Relaxed structures: K2MgC2O6

In K2MgC2O6, every K atom was replaced by Li, Na or Cs. Each began in the structure of K2MgC2O6, and the atoms and the lattice relaxed within its symmetry.

K2MgC2O6 (R-3m), relaxed in PBEsol0 (VASP):
{"group": "R-3m", "cell": {"a": 5.12, "c": 17.105}, "sites": [["C", "6c", 0, 0, 0.4039], ["K", "6c", 0, 0, 0.2102], ["Mg", "3a", 0, 0, 0], ["O", "18h", 0.044, 0.522, 0.2615]]}

Li2MgC2O6 (R-3m), unstable to distortion according to a learned potential, relaxed in PBEsol (VASP):
{"group": "R-3m", "cell": {"a": 4.894, "c": 15.907}, "sites": [["C", "6c", 0, 0, 0.4159], ["Li", "6c", 0, 0, 0.1797], ["Mg", "3a", 0, 0, 0], ["O", "18h", 0.0292, 0.5146, 0.249]]}

Li2MgC2O6 (R-3m), unstable to distortion according to a learned potential, relaxed in r2SCAN (VASP):
{"group": "R-3m", "cell": {"a": 4.889, "c": 15.883}, "sites": [["C", "6c", 0, 0, 0.4155], ["Li", "6c", 0, 0, 0.1767], ["Mg", "3a", 0, 0, 0], ["O", "18h", 0.0297, 0.5149, 0.2494]]}

Li2MgC2O6 (R-3m), unstable to distortion according to a learned potential, relaxed in PBEsol0 (VASP):
{"group": "R-3m", "cell": {"a": 4.858, "c": 15.835}, "sites": [["C", "6c", 0, 0, 0.4158], ["Li", "6c", 0, 0, 0.177], ["Mg", "3a", 0, 0, 0], ["O", "18h", 0.03, 0.515, 0.2492]]}

Na2MgC2O6 (R-3m), unstable to distortion according to a learned potential, relaxed in PBEsol0 (VASP):
{"group": "R-3m", "cell": {"a": 4.96, "c": 16.108}, "sites": [["C", "6c", 0, 0, 0.4115], ["Mg", "3a", 0, 0, 0], ["Na", "6c", 0, 0, 0.2077], ["O", "18h", 0.0357, 0.5178, 0.2538]]}

Cs2MgC2O6 (R-3m), relaxed in PBEsol0 (VASP) (doubtful: it relaxed to a cell whose proportions differ from the given one's by over 8%):
{"group": "R-3m", "cell": {"a": 5.215, "c": 21.44}, "sites": [["C", "6c", 0, 0, 0.3873], ["Cs", "6c", 0, 0, 0.2185], ["Mg", "3a", 0, 0, 0], ["O", "18h", 0.0488, 0.5244, 0.2778]]}
